Relaxed structures: SrF2

Films of SrF2 were cut with (110), (111) or (311) faces. Each has the bulk's composition, and bare surfaces. The in-plane lattice was held at the bulk's, and all atoms relaxed.

The (111) surface of SrF2 (Fm-3m), 10.0 Å film, relaxed in PBEsol (Quantum ESPRESSO):
9
Lattice="4.0711 0 0 -2.0355 3.5256 0 0 0 21.3251" pbc="T T F"
F 0 0 6.548
Sr 2.036 1.175 7.352
F 0 2.35 8.19
F 2.036 1.175 9.82
Sr 0 2.35 10.663
F 0 0 11.505
F 0 2.35 13.135
Sr 0 0 13.973
F 2.036 1.175 14.777

The (311) surface of SrF2 (Fm-3m), 10.4 Å film, relaxed in PBEsol (Quantum ESPRESSO):
18
Lattice="4.0711 0 0 -2.0355 6.7511 0 0 0 22.5648" pbc="T T F"
F 0 5.879 6.583
Sr 0 3.728 7.219
F 0 1.399 7.442
F 2.036 3.213 8.199
Sr 2.036 0.551 8.485
F 0 4.863 9.283
F 2.036 6.703 9.908
Sr 2.036 4.319 10.571
F 2.036 1.862 10.705
F 0 3.662 11.86
Sr 0 1.204 11.994
F 2.036 5.572 12.657
F 2.036 0.66 13.282
Sr 0 4.973 14.08
F 0 2.31 14.365
F 2.036 4.125 15.123
Sr 2.036 1.796 15.345
F 0 6.395 15.981
